Relaxed structures: GeSi5N8

The amount of S in GeSi5N8 was varied, by putting it in place of one N atom (next to 1 Ge and 2 Si) in cells of 28 and 14 atoms. In each cell the atoms and the lattice relaxed.

S substituting for N (next to 1 Ge and 2 Si) in GeSi5N8 (I-4), 6.25% S, relaxed in PBEsol (Quantum ESPRESSO):
28
Lattice="-6.5079 -0.0319 0.0355 -0.0318 -6.6183 0.0224 -0.0363 -0.022 6.727" pbc="T T T"
N -5.067 -3.485 0.669
N -1.426 -3.07 0.666
Si -3.916 -4.8 0.822
Si -2.519 -1.685 0.918
S -5.187 -6.473 1.017
N -1.57 -0.284 1.238
Si -6.503 -3.361 1.726
N -3.032 -4.796 2.31
N -3.49 -1.898 2.366
Si -1.644 -5.818 2.587
N -0.224 -4.754 2.754
N -6.3 -1.963 2.79
Si -4.869 -0.95 2.777
Ge -3.288 -3.374 3.433
N -1.818 -0.242 3.981
N -4.674 -6.439 4.127
Si -0.831 -1.72 4.14
Si -5.734 -5.001 4.259
N -4.735 -3.601 4.531
N -1.829 -3.081 4.469
Si -3.165 -0.045 5.149
N -0.255 -5.047 5.617
N -6.322 -1.608 5.557
Si -1.618 -4.031 5.898
Si -4.922 -2.532 5.92
N -2.995 -5.132 6.121
N -3.485 -1.511 6.134
Ge -0.633 -0.104 6.355

S substituting for N (next to 1 Ge and 2 Si) in GeSi5N8 (I-4), 12.5% S, relaxed in PBEsol (Quantum ESPRESSO):
14
Lattice="-3.2811 3.311 3.4668 3.1799 -3.3572 3.4164 3.3449 3.4215 -3.5153" pbc="T T T"
Si 1.706 4.248 -0.908
N 3.631 1.53 -0.687
N 1.504 3.232 0.551
Si 2.597 1.852 0.663
S 1.318 0.214 0.969
N 4.976 -0.272 1.216
Si 0.174 3.327 1.793
N 3.508 1.857 2.117
N 3.017 -1.825 2.33
Si 1.693 -0.825 2.768
N -0.203 1.869 2.837
Ge 2.647 3.23 3.05
N 1.873 0.241 4.154
Si 0.733 1.635 4.367
